Crystal record: Ag2Cr2SnS6 (C2/m)

The starting structure is a calculated one from the Alexandria database (agm004583740).

We optimised the atoms and lattice with plane-wave r2SCAN in VASP, keeping the symmetry. We then ran the hybrid HSE06 (VASP) on the result. For comparison we relaxed it with PBEsol (VASP).

Computing times, on virtual CPUs of a shared AMD EPYC server
Method | k-points | One run
r2SCAN (VASP) | 5×5×4 | not given
PBEsol (VASP) | 5×5×4 | not given
TASK (VASP) | 5×5×4 | not given
HSE06 (VASP) | 3×3×2 | not given
PBEsol+DMFT (w2dynamics) | 6×6×4 | 23 min on 8 CPUs
One run is the wall time to compute the 11-atom cell from scratch, at fixed geometry with those k-points, plus any analysis of its bands, orbitals and charges, which differs between methods. Semilocal runs correct the energies, forces and stresses of HSE06 (VASP) for a coarse k-mesh, and a single run's time leaves them out. DMFT's k-points and times are for primitive cells, which can have fewer atoms, and one run covers its bands and all the iterations of its loop.

The formation energy's elemental references include the S8 molecule. The HSE06 k-mesh is coarse, which can put its gap about 0.05 eV off. Bulk Ag2Cr2SnS6 was computed with parallel spins. At its relaxed geometry under PBEsol, one antiparallel start ends within 15 meV per magnetic atom, so the true order is left open.

Property | r2SCAN | HSE06 | PBEsol
Band gap (eV) | 1.27 | 1.92 | 0.36
Formation energy (eV/atom) | −0.654 | n/a | −0.445
Spin moment per atom (μB) | 0.55 | 0.55 | 0.55
Volume per atom (Å³) | 22.34 | n/a | 21.62
Harmonic-mean hole mass (m_e) | 1.65 | n/a | n/a

In r2SCAN the conduction edge is mainly Cr d and Sn s. Dynamical mean-field theory (PBEsol+DMFT in w2dynamics; U = 4.5 eV and J = 0.7 eV on Cr d; a static U of 3 eV on S p) describes the paramagnet at 600 K. Such results depend on U and J, and a gap is typically 0.6 eV off. The paramagnet is an insulator, whose states are 38% Cr d just below the gap and 54% just above. It has a gap of about 1.6 eV and unscreened d moments of up to 3.1 μB.

At 0 K, PBEsol finds no imaginary vibration at the zone centre.

The crystal is monoclinic (C2/m). Its primitive cell in extended XYZ format, in Å:
11
Lattice="3.1 -5.4022 0.0036 3.1 5.4022 0.0036 -2.1637 0 7.3336" pbc="T T T"
S 1.057 0 5.012
S 2.98 0 2.329
S 3.106 -3.495 2.352
S 0.931 3.495 4.988
S 0.931 -3.495 4.988
S 3.106 3.495 2.352
Cr 2.018 -1.738 3.67
Cr 2.018 1.738 3.67
Ag 3.1 -3.486 0.004
Ag 3.1 3.486 0.004
Sn -1.082 0 3.667

Cr has 6 S at 2.40 to 2.45 Å; Sn has 6 S at 2.53 to 2.56 Å.